Relaxed structures: YRhC2

In YRhC2, every Rh atom was replaced by Co, Cu or Au. Each began in the structure of YRhC2, and the atoms and the lattice relaxed within its symmetry.

YRhC2 (Amm2), relaxed in PBEsol (our DFT code):
{"group": "Amm2", "cell": {"a": 3.472, "b": 4.657, "c": 6.418}, "sites": [["C", "4e", 0.5, 0.1453, 0.3109], ["Rh", "2b", 0.5, 0, 0.6235], ["Y", "2a", 0, 0, 0.0012]]}

YRhC2 (Amm2), relaxed in LDA (GPAW):
{"group": "Amm2", "cell": {"a": 3.436, "b": 4.628, "c": 6.373}, "sites": [["C", "4e", 0.5, 0.1455, 0.3105], ["Rh", "2b", 0.5, 0, 0.6235], ["Y", "2a", 0, 0, 0.002]]}

YCuC2 (Amm2), relaxed in PBEsol (our DFT code):
{"group": "Amm2", "cell": {"a": 3.513, "b": 4.493, "c": 6.175}, "sites": [["C", "4e", 0.5, 0.1527, 0.3101], ["Cu", "2b", 0.5, 0, 0.6207], ["Y", "2a", 0, 0, 0.0055]]}

YCuC2 (Amm2), relaxed in LDA (GPAW):
{"group": "Amm2", "cell": {"a": 3.464, "b": 4.463, "c": 6.132}, "sites": [["C", "4e", 0.5, 0.1527, 0.3101], ["Cu", "2b", 0.5, 0, 0.6208], ["Y", "2a", 0, 0, 0.0054]]}

YAuC2 (Amm2), unstable to distortion according to a learned potential, relaxed in PBEsol (our DFT code) (doubtful: it relaxed to a cell whose proportions differ from the given one's by over 8%):
{"group": "Amm2", "cell": {"a": 3.525, "b": 4.691, "c": 6.804}, "sites": [["Au", "2b", 0.5, 0, 0.6207], ["C", "4e", 0.5, 0.146, 0.3119], ["Y", "2a", 0, 0, 0.0019]]}

YAuC2 (Amm2), unstable to distortion according to a learned potential, relaxed in LDA (GPAW) (doubtful: it relaxed to a cell whose proportions differ from the given one's by over 8%):
{"group": "Amm2", "cell": {"a": 3.454, "b": 4.688, "c": 6.808}, "sites": [["Au", "2b", 0.5, 0, 0.6218], ["C", "4e", 0.5, 0.1447, 0.3115], ["Y", "2a", 0, 0, 0.0017]]}

YAuC2 (Amm2), held on the lattice of YRhC2, relaxed in r2SCAN (our DFT code):
{"group": "Amm2", "cell": {"a": 3.519, "b": 4.666, "c": 6.496}, "sites": [["Au", "2b", 0.5, 0, 0.6197], ["C", "4e", 0.5, 0.147, 0.3089], ["Y", "2a", 0, 0, 0.009]]}

YAuC2 (Amm2), held on the lattice of YRhC2, relaxed in PBEsol (our DFT code):
{"group": "Amm2", "cell": {"a": 3.472, "b": 4.657, "c": 6.417}, "sites": [["Au", "2b", 0.5, 0, 0.6196], ["C", "4e", 0.5, 0.148, 0.3083], ["Y", "2a", 0, 0, 0.0103]]}

YAuC2 (Amm2), held on the lattice of YRhC2, relaxed in LDA (GPAW):
{"group": "Amm2", "cell": {"a": 3.436, "b": 4.629, "c": 6.372}, "sites": [["Au", "2b", 0.5, 0, 0.6204], ["C", "4e", 0.5, 0.1473, 0.3077], ["Y", "2a", 0, 0, 0.0106]]}
